Crystal record: ScAlAs2 (Pnma)

This crystal was modelled from ScAlN2 (P4/mmm; itself made from ScN by substitution) by replacing N by As, then relaxing it anew from a structure of space group Pna21.

How was it computed?
PBEsol: plane-wave DFT (GPAW), gave the structure
MACE-MPA-0: machine-learned potential, relaxed for itself

Computing times, on virtual CPUs of a shared server
Method | k-points | One run
PBEsol (GPAW) | 4×4×5 | 6.6 min on 4 CPUs
MACE-MPA-0 | n/a | under 1 s on 1 CPU
One run is the wall time to compute the 16-atom cell from scratch, at fixed geometry with those k-points, plus any analysis of its bands, orbitals and charges, which differs between methods.

An atom moved by 0.8 Å as the cell relaxed, so its bonds may not be those that it was built with. The cell relaxed into a higher symmetry, space group 62. The cell's proportions changed by 64% as it relaxed. The density of states is a broadened average over interpolated bands, and can be 20% or more from the value at the Fermi level itself.

Where are the atoms?
{"space_group": "Pnma (No. 62)", "abc_angstrom": [5.467, 5.318, 10.536], "angles": [90, 90, 90], "sites": [["As", "4c", 0.4497, 0.25, 0.1307], ["As", "4c", 0.0087, 0.75, 0.1157], ["Al", "4c", 0.4207, 0.25, 0.3742], ["Sc", "4c", 0.0114, 0.75, 0.3745]]}

What does the calculation predict?
Property | PBEsol | MACE-MPA-0
Formation energy (eV/atom) | −0.727 | −0.697
Volume per atom (Å³) | 19.14 | 20.16
Bulk modulus (GPa) | n/a | 59
Density of states within 0.4 eV of E_F (states/eV per atom) | 0.20 | n/a

It has no band gap in PBEsol, and the states at the Fermi level are mainly Sc d and As p.

What is known of its stability?
At 0 K, MACE-MPA-0 finds no imaginary vibration in a supercell of 64 atoms. In PBEsol another structure, of space group P4/mmm, lies 17 meV/atom lower.